Relaxed structures: CsVI3

One point defect at a time was put into CsVI3: V vacancy; I vacancy; V interstitial. The perfect cell has 30 atoms. Its lattice was held, and the atoms relaxed.

CsVI3 (P63/mmc), spin-polarized, not the ground state, relaxed in HSE06:
{"group": "P6_3/mmc", "cell": {"a": 8.277, "c": 7.006}, "sites": [["Cs", "2c", "1/3", "2/3", 0.25], ["I", "6h", 0.1585, 0.317, 0.75], ["V", "2a", 0, 0, 0]]}

CsVI3 (P63/mmc), spin-polarized, not the ground state, relaxed in PBEsol:
{"group": "P6_3/mmc", "cell": {"a": 7.986, "c": 6.78}, "sites": [["Cs", "2c", "1/3", "2/3", 0.25], ["I", "6h", 0.1611, 0.3222, 0.75], ["V", "2a", 0, 0, 0]]}

CsVI3 (P63/mmc), spin-polarized, not the ground state, relaxed in r2SCAN+D3(BJ):
{"group": "P6_3/mmc", "cell": {"a": 8.104, "c": 6.859}, "sites": [["Cs", "2c", "1/3", "2/3", 0.25], ["I", "6h", 0.1626, 0.3252, 0.75], ["V", "2a", 0, 0, 0]]}

A neutral V vacancy in CsVI3 (P63/mmc), 30-atom cell, spin-polarized, not the ground state, relaxed in HSE06:
{"group": "R-3", "cell": {"a": 14.336, "c": 21.017}, "sites": [["Cs", "18f", 0.0009, 0.3259, 0.0859], ["I", "18f", 0.0007, 0.1566, 0.2516], ["I", "18f", 0.0008, 0.1613, 0.9017], ["I", "18f", 0.0016, 0.8423, 0.4166], ["V", "3b", 0, 0, 0.5], ["V", "6c", 0, 0, 0.1675], ["V", "6c", 0, 0, 0.3339]]}

A neutral V vacancy in CsVI3 (P63/mmc), 30-atom cell, spin-polarized, not the ground state, relaxed in PBEsol:
{"group": "R-3", "cell": {"a": 13.832, "c": 20.341}, "sites": [["Cs", "18f", 0.0035, 0.6832, 0.9183], ["I", "18f", 0.0004, 0.8345, 0.1014], ["I", "18f", 0.0013, 0.8402, 0.4189], ["I", "18f", 0.0016, 0.1623, 0.2589], ["V", "3b", 0, 0, 0.5], ["V", "6c", 0, 0, 0.1761], ["V", "6c", 0, 0, 0.3366]]}

A neutral V vacancy in CsVI3 (P63/mmc), 30-atom cell, spin-polarized, not the ground state, relaxed in r2SCAN:
{"group": "R-3", "cell": {"a": 14.231, "c": 20.83}, "sites": [["Cs", "18f", 0.0021, 0.6821, 0.9179], ["I", "18f", 0, 0.1639, 0.8991], ["I", "18f", 0.0011, 0.1606, 0.2576], ["I", "18f", 0.0018, 0.8419, 0.4179], ["V", "3b", 0, 0, 0.5], ["V", "6c", 0, 0, 0.1742], ["V", "6c", 0, 0, 0.3348]]}

A neutral V vacancy in CsVI3 (P63/mmc), 30-atom cell, spin-polarized, not the ground state, relaxed in r2SCAN+D3(BJ):
{"group": "R-3", "cell": {"a": 14.037, "c": 20.576}, "sites": [["Cs", "18f", 0.0016, 0.6799, 0.9183], ["I", "18f", 0, 0.1653, 0.9022], ["I", "18f", 0.0013, 0.1626, 0.2558], ["I", "18f", 0.0023, 0.8401, 0.4173], ["V", "3b", 0, 0, 0.5], ["V", "6c", 0, 0, 0.1717], ["V", "6c", 0, 0, 0.3335]]}

A neutral I vacancy in CsVI3 (P63/mmc), 30-atom cell, spin-polarized, not the ground state, relaxed in HSE06:
{"group": "C2", "cell": {"a": 16.274, "b": 14.336, "c": 10.844, "beta": 99.68}, "sites": [["Cs", "2a", 0, 0.5793, 0], ["Cs", "2b", 0, 0.75, 0.5], ["Cs", "4c", 0.1697, 0.2499, 0.8381], ["Cs", "4c", 0.1735, 0.079, 0.3315], ["I", "2a", 0, 0.0738, 0], ["I", "4c", 0.0788, 0.8373, 0.1571], ["I", "4c", 0.0811, 0.3339, 0.187], ["I", "4c", 0.0813, 0.5036, 0.6634], ["I", "4c", 0.0899, 0.9957, 0.6719], ["I", "4c", 0.168, 0.5781, 0.3311], ["I", "4c", 0.1689, 0.7588, 0.8295], ["I", "4c", 0.2362, 0.3352, 0.4975], ["I", "4c", 0.2482, 0.993, 0.9883], ["V", "4c", 0.0767, 0.4249, 0.4235], ["V", "4c", 0.0843, 0.9163, 0.9147], ["V", "4c", 0.2455, 0.4149, 0.2555]]}

A neutral I vacancy in CsVI3 (P63/mmc), 30-atom cell, spin-polarized, not the ground state, relaxed in PBEsol:
{"group": "C2", "cell": {"a": 15.737, "b": 13.832, "c": 10.476, "beta": 99.84}, "sites": [["Cs", "2a", 0, 0.5813, 0], ["Cs", "2b", 0, 0.7483, 0.5], ["Cs", "4c", 0.1692, 0.2489, 0.8387], ["Cs", "4c", 0.1715, 0.0791, 0.3325], ["I", "2a", 0, 0.0772, 0], ["I", "4c", 0.0802, 0.8366, 0.1597], ["I", "4c", 0.0817, 0.4996, 0.664], ["I", "4c", 0.0817, 0.3331, 0.1824], ["I", "4c", 0.0879, 0.9973, 0.6694], ["I", "4c", 0.1675, 0.7561, 0.8297], ["I", "4c", 0.1692, 0.5832, 0.3299], ["I", "4c", 0.2392, 0.334, 0.498], ["I", "4c", 0.2492, 0.9947, 0.9915], ["V", "4c", 0.0799, 0.4245, 0.4204], ["V", "4c", 0.0841, 0.9169, 0.9149], ["V", "4c", 0.2466, 0.415, 0.2545]]}

A neutral I vacancy in CsVI3 (P63/mmc), 30-atom cell, spin-polarized, not the ground state, relaxed in r2SCAN:
{"group": "C2", "cell": {"a": 16.135, "b": 14.231, "c": 10.757, "beta": 99.59}, "sites": [["Cs", "2a", 0, 0.5805, 0], ["Cs", "2b", 0, 0.7497, 0.5], ["Cs", "4c", 0.1693, 0.25, 0.8383], ["Cs", "4c", 0.1725, 0.079, 0.3315], ["I", "2a", 0, 0.0762, 0], ["I", "4c", 0.0798, 0.8368, 0.159], ["I", "4c", 0.0811, 0.3328, 0.184], ["I", "4c", 0.082, 0.5022, 0.6647], ["I", "4c", 0.0885, 0.9974, 0.6699], ["I", "4c", 0.1678, 0.58, 0.3313], ["I", "4c", 0.1682, 0.7572, 0.8296], ["I", "4c", 0.2381, 0.3338, 0.4983], ["I", "4c", 0.2489, 0.9945, 0.9903], ["V", "4c", 0.0775, 0.4232, 0.4227], ["V", "4c", 0.0842, 0.9168, 0.9148], ["V", "4c", 0.2459, 0.4153, 0.2552]]}

A neutral I vacancy in CsVI3 (P63/mmc), 30-atom cell, spin-polarized, not the ground state, relaxed in r2SCAN+D3(BJ):
{"group": "C2", "cell": {"a": 15.932, "b": 14.037, "c": 10.617, "beta": 99.67}, "sites": [["Cs", "2a", 0, 0.5808, 0], ["Cs", "2b", 0, 0.7499, 0.5], ["Cs", "4c", 0.1682, 0.2504, 0.8368], ["Cs", "4c", 0.1709, 0.0789, 0.3323], ["I", "2a", 0, 0.0785, 0], ["I", "4c", 0.08, 0.3311, 0.1819], ["I", "4c", 0.0808, 0.8358, 0.1612], ["I", "4c", 0.0833, 0.5027, 0.667], ["I", "4c", 0.0875, 0.9994, 0.6674], ["I", "4c", 0.167, 0.5816, 0.3316], ["I", "4c", 0.1682, 0.7554, 0.8299], ["I", "4c", 0.239, 0.3319, 0.5002], ["I", "4c", 0.2499, 0.496, 0.0079], ["V", "4c", 0.0771, 0.422, 0.423], ["V", "4c", 0.0842, 0.9172, 0.9147], ["V", "4c", 0.2458, 0.4152, 0.2552]]}

A neutral V interstitial in CsVI3 (P63/mmc), 30-atom cell, spin-polarized, not the ground state, relaxed in HSE06:
{"group": "P-1", "cell": {"a": 10.844, "b": 10.844, "c": 10.844, "alpha": 82.75, "beta": 82.75, "gamma": 82.75}, "sites": [["Cs", "2i", 0.0793, 0.7565, 0.4144], ["Cs", "2i", 0.2449, 0.5816, 0.9148], ["Cs", "2i", 0.4158, 0.0875, 0.7549], ["I", "2i", 0.0767, 0.9177, 0.7588], ["I", "2i", 0.0815, 0.2416, 0.9221], ["I", "2i", 0.0881, 0.4043, 0.2443], ["I", "2i", 0.2323, 0.4086, 0.571], ["I", "2i", 0.2418, 0.9237, 0.0806], ["I", "2i", 0.2467, 0.0873, 0.4043], ["I", "2i", 0.4019, 0.575, 0.2355], ["I", "2i", 0.406, 0.2457, 0.0872], ["I", "2i", 0.4283, 0.763, 0.5945], ["V", "1a", 0, 0, 0], ["V", "2i", 0.1646, 0.1641, 0.1632], ["V", "2i", 0.3298, 0.3287, 0.3285], ["V", "2i", 0.4329, 0.5448, 0.4882]]}

A neutral V interstitial in CsVI3 (P63/mmc), 30-atom cell, spin-polarized, not the ground state, relaxed in PBEsol:
{"group": "P-1", "cell": {"a": 10.476, "b": 10.476, "c": 10.476, "alpha": 82.63, "beta": 82.63, "gamma": 82.63}, "sites": [["Cs", "2i", 0.0838, 0.7548, 0.4158], ["Cs", "2i", 0.2435, 0.5829, 0.913], ["Cs", "2i", 0.4187, 0.0877, 0.756], ["I", "2i", 0.076, 0.9174, 0.7553], ["I", "2i", 0.0824, 0.2448, 0.9235], ["I", "2i", 0.0917, 0.4112, 0.25], ["I", "2i", 0.235, 0.4046, 0.5824], ["I", "2i", 0.2447, 0.9239, 0.0824], ["I", "2i", 0.2499, 0.0919, 0.4103], ["I", "2i", 0.411, 0.2493, 0.092], ["I", "2i", 0.4127, 0.5781, 0.23], ["I", "2i", 0.4193, 0.7695, 0.5925], ["V", "1a", 0, 0, 0], ["V", "2i", 0.1677, 0.1681, 0.1676], ["V", "2i", 0.3369, 0.339, 0.3379], ["V", "2i", 0.4279, 0.5466, 0.4857]]}

A neutral V interstitial in CsVI3 (P63/mmc), 30-atom cell, spin-polarized, not the ground state, relaxed in r2SCAN:
{"group": "P-1", "cell": {"a": 10.757, "b": 10.757, "c": 10.757, "alpha": 82.82, "beta": 82.82, "gamma": 82.82}, "sites": [["Cs", "2i", 0.0882, 0.7549, 0.4165], ["Cs", "2i", 0.2449, 0.5849, 0.9181], ["Cs", "2i", 0.4181, 0.0862, 0.7551], ["I", "2i", 0.0777, 0.9191, 0.7563], ["I", "2i", 0.082, 0.2435, 0.922], ["I", "2i", 0.0866, 0.4072, 0.247], ["I", "2i", 0.2344, 0.4066, 0.5753], ["I", "2i", 0.2439, 0.9214, 0.0813], ["I", "2i", 0.2459, 0.0869, 0.4085], ["I", "2i", 0.4072, 0.246, 0.0882], ["I", "2i", 0.4078, 0.5762, 0.233], ["I", "2i", 0.4229, 0.7664, 0.5936], ["V", "1a", 0, 0, 0], ["V", "2i", 0.1648, 0.1643, 0.165], ["V", "2i", 0.3292, 0.3305, 0.3324], ["V", "2i", 0.4541, 0.5123, 0.5689]]}

A neutral V interstitial in CsVI3 (P63/mmc), 30-atom cell, spin-polarized, not the ground state, relaxed in r2SCAN+D3(BJ):
{"group": "P-1", "cell": {"a": 10.617, "b": 10.617, "c": 10.617, "alpha": 82.76, "beta": 82.76, "gamma": 82.76}, "sites": [["Cs", "2i", 0.0834, 0.7548, 0.4156], ["Cs", "2i", 0.2449, 0.5819, 0.9127], ["Cs", "2i", 0.4169, 0.0891, 0.7549], ["I", "2i", 0.0798, 0.9182, 0.7541], ["I", "2i", 0.0809, 0.2463, 0.9199], ["I", "2i", 0.087, 0.4099, 0.2466], ["I", "2i", 0.2317, 0.4072, 0.5796], ["I", "2i", 0.246, 0.9205, 0.0808], ["I", "2i", 0.2469, 0.0851, 0.4098], ["I", "2i", 0.4082, 0.579, 0.2309], ["I", "2i", 0.4109, 0.2459, 0.0856], ["I", "2i", 0.422, 0.7688, 0.5932], ["V", "1a", 0, 0, 0], ["V", "2i", 0.1652, 0.1651, 0.1646], ["V", "2i", 0.3335, 0.3295, 0.3313], ["V", "2i", 0.4302, 0.5468, 0.4876]]}
